Relaxed structures: VAlO3

The crystal structure of VAlO3 was changed from R32 to Pnma or R-3. The composition was held, and the atoms and the lattice relaxed within each structure's symmetry.

VAlO3 (Pnma), spin-polarized, unstable to distortion according to a learned potential, relaxed in PBEsol (Quantum ESPRESSO):
{"group": "Pnma", "cell": {"a": 5.154, "b": 6.9, "c": 4.957}, "sites": [["Al", "4b", 0, 0, 0.5], ["O", "4c", 0.0674, 0.25, 0.6215], ["O", "8d", 0.1733, 0.0577, 0.1667], ["V", "4c", 0.0607, 0.75, 0.0068]]}
